MnRh5 (Cmmm)

MnRh5 was built from TiRh5 (Cmmm) by replacing Ti by Mn.

How was it computed?
The geometry is from r2SCAN (VASP, 500 eV cutoff) under symmetry constraints. Values from PBEsol (VASP) and the machine-learned potential MACE-MPA-0 follow a separate relaxation.

Computing times, on virtual CPUs of a shared Intel Xeon server
Method | k-points | One run
r2SCAN (VASP) | 10×10×9 | 4.5 min on 12 CPUs
PBEsol (VASP) | 10×10×9 | 4.2 min on 4 CPUs
LAK (VASP) | 10×10×9 | 11 min on 4 CPUs
MACE-MPA-0 | n/a | under 1 s on 1 CPU
One run is the wall time to compute the 6-atom cell from scratch, at fixed geometry with those k-points, plus any analysis of its bands, orbitals and charges, which differs between methods.

r2SCAN tends to overstate a metal's moments. The formation energy's elemental references include antiferromagnetic fcc Mn. The density of states is a broadened average over interpolated bands, and can be 20% or more from the value at the Fermi level itself. Bulk MnRh5 was computed with parallel spins. At its relaxed geometry under PBEsol, one antiparallel start ends about 20 meV per magnetic atom higher, and no other order was tried. That test may not hold for r2SCAN, which finds much larger moments.

Where are the atoms?
data_MnRh5
_symmetry_space_group_name_H-M 'Cmmm'
_symmetry_Int_Tables_number 65
_cell_length_a 3.801
_cell_length_b 11.462
_cell_length_c 3.8
_cell_angle_alpha 90
_cell_angle_beta 90
_cell_angle_gamma 90
loop_
_atom_site_label
_atom_site_fract_x
_atom_site_fract_y
_atom_site_fract_z
Mn1 0 0 0
Rh1 0 0.5 0.5
Rh2 0 0.3326 0
Rh3 0 0.1669 0.5

What is known of its stability?
At 0 K, MACE-MPA-0 finds no imaginary vibration in a supercell of 48 atoms.

What does the calculation predict?
Property | r2SCAN | PBEsol | MACE-MPA-0
Formation energy (eV/atom) | −0.148 | −0.074 | −0.092
Spin moment per atom (μB) | 0.33 | 0.31 | n/a
Volume per atom (Å³) | 13.80 | 13.24 | 14.06
Bulk modulus (GPa) | n/a | n/a | 236
Density of states at E_F (states/eV per atom) | 1.09 | 1.10 | n/a

It has no band gap in r2SCAN, and the states at the Fermi level are mainly Rh d.